Relaxed structures: Cd2ZnS3

In Cd2ZnS3, one S atom in 12 (next to 4 Cd) was replaced by As or Sb. All runs used one cell of 24 atoms, in which the atoms and the lattice relaxed.

As substituting for S (next to 4 Cd) in Cd2ZnS3 (P3m1), 1 in 12, spin-polarized, relaxed in r2SCAN (VASP):
{"group": "P3m1", "cell": {"a": 8.035, "c": 10.127}, "sites": [["As", "1a", 0, 0, 0.095], ["Cd", "1a", 0, 0, 0.3486], ["Cd", "1b", "1/3", "2/3", 0.991], ["Cd", "3d", 0.001, 0.5005, 0.3376], ["Cd", "3d", 0.3338, 0.1669, 0.9821], ["S", "1b", "1/3", "2/3", 0.74], ["S", "1c", "2/3", "1/3", 0.4316], ["S", "3d", 0.1688, 0.3375, 0.4389], ["S", "3d", 0.3357, 0.1678, 0.7319], ["S", "3d", 0.501, 0.002, 0.0863], ["Zn", "1c", "2/3", "1/3", 0.661], ["Zn", "3d", 0.1679, 0.3357, 0.6675]]}

As substituting for S (next to 4 Cd) in Cd2ZnS3 (P3m1), 1 in 12, spin-polarized, relaxed in PBEsol (Quantum ESPRESSO):
{"group": "P3m1", "cell": {"a": 7.974, "c": 10.042}, "sites": [["As", "1a", 0, 0, 0.0953], ["Cd", "1a", 0, 0, 0.3494], ["Cd", "1b", "1/3", "2/3", 0.9922], ["Cd", "3d", 0.001, 0.5005, 0.3369], ["Cd", "3d", 0.3335, 0.1668, 0.9819], ["S", "1b", "1/3", "2/3", 0.741], ["S", "1c", "2/3", "1/3", 0.4308], ["S", "3d", 0.169, 0.3379, 0.4385], ["S", "3d", 0.3357, 0.1678, 0.7317], ["S", "3d", 0.5012, 0.0024, 0.086], ["Zn", "1c", "2/3", "1/3", 0.6612], ["Zn", "3d", 0.1682, 0.3364, 0.6684]]}

Sb substituting for S (next to 4 Cd) in Cd2ZnS3 (P3m1), 1 in 12, spin-polarized, relaxed in r2SCAN (VASP):
{"group": "P3m1", "cell": {"a": 8.07, "c": 10.211}, "sites": [["Cd", "1a", 0, 0, 0.3685], ["Cd", "1b", "1/3", "2/3", 0.9949], ["Cd", "3d", 0.0005, 0.5002, 0.336], ["Cd", "3d", 0.3444, 0.1722, 0.9754], ["S", "1b", "1/3", "2/3", 0.7449], ["S", "1c", "2/3", "1/3", 0.4284], ["S", "3d", 0.1718, 0.3436, 0.4417], ["S", "3d", 0.3373, 0.1687, 0.7279], ["S", "3d", 0.5013, 0.0027, 0.0861], ["Sb", "1a", 0, 0, 0.1017], ["Zn", "1c", "2/3", "1/3", 0.6561], ["Zn", "3d", 0.1704, 0.3407, 0.6682]]}

Sb substituting for S (next to 4 Cd) in Cd2ZnS3 (P3m1), 1 in 12, spin-polarized, relaxed in PBEsol (Quantum ESPRESSO):
{"group": "P3m1", "cell": {"a": 8.005, "c": 10.124}, "sites": [["Cd", "1a", 0, 0, 0.3687], ["Cd", "1b", "1/3", "2/3", 0.9947], ["Cd", "3d", 0.0007, 0.5004, 0.3355], ["Cd", "3d", 0.3446, 0.1723, 0.9754], ["S", "1b", "1/3", "2/3", 0.7451], ["S", "1c", "2/3", "1/3", 0.4275], ["S", "3d", 0.1718, 0.3437, 0.4415], ["S", "3d", 0.3374, 0.1687, 0.7279], ["S", "3d", 0.5013, 0.0026, 0.0859], ["Sb", "1a", 0, 0, 0.1017], ["Zn", "1c", "2/3", "1/3", 0.6559], ["Zn", "3d", 0.1698, 0.3397, 0.6694]]}
